Relaxed structures: Pt3TiTeSe7

Biaxial strain was applied to Pt3TiTeSe7 in the (001) plane. Positive strain is tensile. Indices refer to the conventional cell of the ordered crystal (Cm). The atoms and the rest of the lattice relaxed, so that the only stress is the imposed one.

Pt3TiTeSe7 (Cm), relaxed in rev-vdW-DF2 (VASP):
{"group": "Cm", "cell": {"a": 11.178, "b": 7.467, "c": 8.337, "beta": 130.2}, "sites": [["Pt", "2a", 0.0073, 0.5, 0.0104], ["Pt", "4b", 0.2563, 0.2552, 0.5142], ["Se", "2a", 0.1807, 0.5, 0.6595], ["Se", "2a", 0.2225, 0, 0.681], ["Se", "2a", 0.2909, 0.5, 0.3404], ["Se", "4b", 0.0493, 0.2547, 0.8365], ["Se", "4b", 0.4709, 0.2545, 0.1786], ["Te", "2a", 0.2847, 0, 0.3164], ["Ti", "2a", 0.4608, 0.5, 0.9336]]}

Pt3TiTeSe7 (Cm), relaxed in BEEF-vdW (VASP) (doubtful: it relaxed to a cell whose proportions differ from the given one's by over 8%):
{"group": "Cm", "cell": {"a": 12.762, "b": 7.472, "c": 8.893, "beta": 133.95}, "sites": [["Pt", "2a", 0.0055, 0.5, 0.0074], ["Pt", "4b", 0.2549, 0.2549, 0.512], ["Se", "2a", 0.2, 0.5, 0.6668], ["Se", "2a", 0.2355, 0, 0.6799], ["Se", "2a", 0.2741, 0.5, 0.3368], ["Se", "4b", 0.0324, 0.2548, 0.832], ["Se", "4b", 0.4844, 0.2518, 0.1794], ["Te", "2a", 0.277, 0, 0.324], ["Ti", "2a", 0.4645, 0.5, 0.9381]]}

Pt3TiTeSe7 (Cm), -0.8% biaxial strain in the (001) plane, relaxed in r2SCAN+D3(BJ) (VASP):
{"group": "Cm", "cell": {"a": 11.528, "b": 7.33, "c": 8.466, "beta": 131.47}, "sites": [["Pt", "2a", 0.0061, 0.5, 0.0084], ["Pt", "4b", 0.2553, 0.2548, 0.5122], ["Se", "2a", 0.1873, 0.5, 0.6622], ["Se", "2a", 0.2256, 0, 0.6792], ["Se", "2a", 0.2854, 0.5, 0.3385], ["Se", "4b", 0.0435, 0.2553, 0.8339], ["Se", "4b", 0.4748, 0.2521, 0.1794], ["Te", "2a", 0.2849, 0, 0.3211], ["Ti", "2a", 0.4636, 0.5, 0.9395]]}

Pt3TiTeSe7 (Cm), -0.8% biaxial strain in the (001) plane, relaxed in rev-vdW-DF2 (VASP):
{"group": "Cm", "cell": {"a": 11.088, "b": 7.407, "c": 8.369, "beta": 130.11}, "sites": [["Pt", "2a", 0.0073, 0.5, 0.0104], ["Pt", "4b", 0.2564, 0.2552, 0.5142], ["Se", "2a", 0.1791, 0.5, 0.6585], ["Se", "2a", 0.2213, 0, 0.6808], ["Se", "2a", 0.2924, 0.5, 0.3407], ["Se", "4b", 0.0511, 0.2544, 0.8375], ["Se", "4b", 0.4697, 0.2549, 0.1781], ["Te", "2a", 0.2853, 0, 0.316], ["Ti", "2a", 0.4603, 0.5, 0.9339]]}

Pt3TiTeSe7 (Cm), -0.8% biaxial strain in the (001) plane, relaxed in BEEF-vdW (VASP) (doubtful: it relaxed to a cell whose proportions differ from the given one's by over 8%):
{"group": "Cm", "cell": {"a": 12.666, "b": 7.412, "c": 8.914, "beta": 133.9}, "sites": [["Pt", "2a", 0.4945, 0, 0.9927], ["Pt", "4b", 0.245, 0.245, 0.4881], ["Se", "2a", 0.2244, 0, 0.6629], ["Se", "2a", 0.266, 0.5, 0.321], ["Se", "2a", 0.302, 0, 0.3343], ["Se", "4b", 0.0169, 0.2479, 0.8212], ["Se", "4b", 0.4659, 0.2455, 0.1669], ["Te", "2a", 0.2215, 0.5, 0.6754], ["Ti", "2a", 0.036, 0, 0.0615]]}

Pt3TiTeSe7 (Cm), +0.8% biaxial strain in the (001) plane, relaxed in r2SCAN+D3(BJ) (VASP):
{"group": "Cm", "cell": {"a": 11.712, "b": 7.449, "c": 8.408, "beta": 131.62}, "sites": [["Pt", "2a", 0.494, 0, 0.9917], ["Pt", "4b", 0.2449, 0.2453, 0.4877], ["Se", "2a", 0.2178, 0, 0.6625], ["Se", "2a", 0.2717, 0.5, 0.3196], ["Se", "2a", 0.309, 0, 0.3357], ["Se", "4b", 0.0228, 0.2486, 0.8194], ["Se", "4b", 0.46, 0.2441, 0.1684], ["Te", "2a", 0.2167, 0.5, 0.6786], ["Ti", "2a", 0.0354, 0, 0.0609]]}

Pt3TiTeSe7 (Cm), +0.8% biaxial strain in the (001) plane, relaxed in rev-vdW-DF2 (VASP):
{"group": "Cm", "cell": {"a": 11.265, "b": 7.527, "c": 8.304, "beta": 130.29}, "sites": [["Pt", "2a", 0.0072, 0.5, 0.0102], ["Pt", "4b", 0.2561, 0.2551, 0.5142], ["Se", "2a", 0.1825, 0.5, 0.6607], ["Se", "2a", 0.2237, 0, 0.6813], ["Se", "2a", 0.2895, 0.5, 0.3401], ["Se", "4b", 0.0476, 0.255, 0.8354], ["Se", "4b", 0.4721, 0.254, 0.1792], ["Te", "2a", 0.2842, 0, 0.3167], ["Ti", "2a", 0.4613, 0.5, 0.9334]]}

Pt3TiTeSe7 (Cm), +0.8% biaxial strain in the (001) plane, relaxed in BEEF-vdW (VASP) (doubtful: it relaxed to a cell whose proportions differ from the given one's by over 8%):
{"group": "Cm", "cell": {"a": 12.772, "b": 7.532, "c": 8.892, "beta": 133.69}, "sites": [["Pt", "2a", 0.0055, 0.5, 0.0036], ["Pt", "4b", 0.2548, 0.2549, 0.9976], ["Se", "2a", 0.2016, 0.5, 0.7361], ["Se", "2a", 0.2367, 0, 0.7935], ["Se", "2a", 0.2728, 0.5, 0.2087], ["Se", "4b", 0.031, 0.2551, 0.2303], ["Se", "4b", 0.4853, 0.2515, 0.7914], ["Te", "2a", 0.2761, 0, 0.2275], ["Ti", "2a", 0.4649, 0.5, 0.992]]}

Pt3TiTeSe7 (Cm), +1.6% biaxial strain in the (001) plane, relaxed in r2SCAN+D3(BJ) (VASP):
{"group": "Cm", "cell": {"a": 11.804, "b": 7.508, "c": 8.375, "beta": 131.66}, "sites": [["Pt", "2a", 0.006, 0.5, 0.0082], ["Pt", "4b", 0.255, 0.2547, 0.5123], ["Se", "2a", 0.193, 0.5, 0.6657], ["Se", "2a", 0.2298, 0, 0.6813], ["Se", "2a", 0.2806, 0.5, 0.3367], ["Se", "4b", 0.0381, 0.2562, 0.8302], ["Se", "4b", 0.4786, 0.251, 0.1815], ["Te", "2a", 0.2822, 0, 0.3212], ["Ti", "2a", 0.465, 0.5, 0.9389]]}

Pt3TiTeSe7 (Cm), +1.6% biaxial strain in the (001) plane, relaxed in rev-vdW-DF2 (VASP):
{"group": "Cm", "cell": {"a": 11.354, "b": 7.586, "c": 8.273, "beta": 130.38}, "sites": [["Pt", "2a", 0.4928, 0, 0.9899], ["Pt", "4b", 0.244, 0.2449, 0.4858], ["Se", "2a", 0.212, 0, 0.6602], ["Se", "2a", 0.2751, 0.5, 0.3183], ["Se", "2a", 0.3158, 0, 0.3382], ["Se", "4b", 0.0266, 0.2464, 0.8203], ["Se", "4b", 0.4542, 0.2447, 0.1657], ["Te", "2a", 0.2165, 0.5, 0.6829], ["Ti", "2a", 0.0382, 0, 0.0668]]}

Pt3TiTeSe7 (Cm), +1.6% biaxial strain in the (001) plane, relaxed in BEEF-vdW (VASP) (doubtful: it relaxed to a cell whose proportions differ from the given one's by over 8%):
{"group": "Cm", "cell": {"a": 12.736, "b": 7.591, "c": 8.899, "beta": 133.28}, "sites": [["Pt", "2a", 0.4944, 0, 0.9964], ["Pt", "4b", 0.2453, 0.2452, 0.0026], ["Se", "2a", 0.228, 0, 0.7939], ["Se", "2a", 0.2624, 0.5, 0.2044], ["Se", "2a", 0.2969, 0, 0.2608], ["Se", "4b", 0.0139, 0.2488, 0.2066], ["Se", "4b", 0.47, 0.2446, 0.772], ["Te", "2a", 0.2251, 0.5, 0.7753], ["Ti", "2a", 0.0346, 0, 0.0067]]}

Pt3TiTeSe7 (Cm), +1.6% biaxial strain in the (001) plane, other dimensions held, relaxed in r2SCAN+D3(BJ) (VASP):
{"group": "Cm", "cell": {"a": 11.806, "b": 7.508, "c": 8.496, "beta": 132.0}, "sites": [["Pt", "2a", 0.4941, 0, 0.992], ["Pt", "4b", 0.2452, 0.2454, 0.4882], ["Se", "2a", 0.2188, 0, 0.6605], ["Se", "2a", 0.271, 0.5, 0.322], ["Se", "2a", 0.3078, 0, 0.3375], ["Se", "4b", 0.0224, 0.2495, 0.8215], ["Se", "4b", 0.4609, 0.2437, 0.1667], ["Te", "2a", 0.2167, 0.5, 0.6752], ["Ti", "2a", 0.0346, 0, 0.0602]]}

Pt3TiTeSe7 (Cm), +1.6% biaxial strain in the (001) plane, other dimensions held, relaxed in rev-vdW-DF2 (VASP):
{"group": "Cm", "cell": {"a": 11.356, "b": 7.586, "c": 8.392, "beta": 130.65}, "sites": [["Pt", "2a", 0.493, 0, 0.9901], ["Pt", "4b", 0.2442, 0.245, 0.4864], ["Se", "2a", 0.2119, 0, 0.6581], ["Se", "2a", 0.2755, 0.5, 0.3211], ["Se", "2a", 0.316, 0, 0.3404], ["Se", "4b", 0.0272, 0.2469, 0.8226], ["Se", "4b", 0.4536, 0.2444, 0.1633], ["Te", "2a", 0.2158, 0.5, 0.6799], ["Ti", "2a", 0.0376, 0, 0.0658]]}

Pt3TiTeSe7 (Cm), +1.6% biaxial strain in the (001) plane, other dimensions held, relaxed in BEEF-vdW (VASP) (doubtful: it relaxed to a cell whose proportions differ from the given one's by over 8%):
{"group": "Cm", "cell": {"a": 12.811, "b": 7.591, "c": 8.952, "beta": 133.61}, "sites": [["Pt", "2a", 0.0055, 0.5, 0.0036], ["Pt", "4b", 0.2547, 0.2547, 0.9976], ["Se", "2a", 0.203, 0.5, 0.74], ["Se", "2a", 0.2377, 0, 0.7968], ["Se", "2a", 0.2716, 0.5, 0.2051], ["Se", "4b", 0.0297, 0.2552, 0.2268], ["Se", "4b", 0.4862, 0.251, 0.7942], ["Te", "2a", 0.2755, 0, 0.2245], ["Ti", "2a", 0.4654, 0.5, 0.9926]]}
